Relaxed structures: InSn2Te3

In InSn2Te3, a fraction x of the In atoms was replaced by Ge. Every composition used one cell of 12 atoms with 2 of these sites, and the atoms and the lattice relaxed.

InSn2Te3 (C2/m), relaxed in r2SCAN:
{"group": "C2/m", "cell": {"a": 7.715, "b": 4.453, "c": 11.012, "beta": 90.14}, "sites": [["In", "2a", 0, 0, 0], ["Sn", "4i", 0.1661, 0.5, 0.669], ["Te", "2c", 0, 0, 0.5], ["Te", "4i", 0.1663, 0.5, 0.1657]]}

InSn2Te3 (C2/m), relaxed in PBEsol:
{"group": "C2/m", "cell": {"a": 7.617, "b": 4.399, "c": 10.891, "beta": 90.18}, "sites": [["In", "2a", 0, 0, 0], ["Sn", "4i", 0.1662, 0.5, 0.6688], ["Te", "2c", 0, 0, 0.5], ["Te", "4i", 0.1663, 0.5, 0.1653]]}

InSn2Te3 (C2/m), relaxed in HSE06:
{"group": "C2/m", "cell": {"a": 7.686, "b": 4.439, "c": 11.001, "beta": 90.18}, "sites": [["In", "2a", 0, 0, 0], ["Sn", "4i", 0.166, 0.5, 0.6689], ["Te", "2c", 0, 0, 0.5], ["Te", "4i", 0.1663, 0.5, 0.1657]]}

InGeSn4Te6 (C2/m), relaxed in PBEsol:
{"group": "C2/m", "cell": {"a": 22.722, "b": 4.368, "c": 7.637, "beta": 109.4}, "sites": [["Ge", "2a", 0, 0, 0], ["In", "2d", 0, 0.5, 0.5], ["Sn", "4i", 0.1631, 0, 0.4955], ["Sn", "4i", 0.1653, 0.5, 0.9991], ["Te", "4i", 0.0779, 0.5, 0.2339], ["Te", "4i", 0.0802, 0, 0.7569], ["Te", "4i", 0.2492, 0.5, 0.7433]]}

GeSn2Te3 (C2/m), relaxed in PBEsol:
{"group": "C2/m", "cell": {"a": 7.531, "b": 4.349, "c": 10.704, "beta": 90.0}, "sites": [["Ge", "2a", 0, 0, 0], ["Sn", "4i", 0.1666, 0.5, 0.6744], ["Te", "2c", 0, 0, 0.5], ["Te", "4i", 0.1666, 0.5, 0.1509]]}

GeSn2Te3 (C2/m), relaxed in HSE06:
{"group": "C2/m", "cell": {"a": 7.611, "b": 4.395, "c": 10.809, "beta": 90.01}, "sites": [["Ge", "2a", 0, 0, 0], ["Sn", "4i", 0.1666, 0.5, 0.3259], ["Te", "2c", 0, 0, 0.5], ["Te", "4i", 0.1666, 0.5, 0.8485]]}
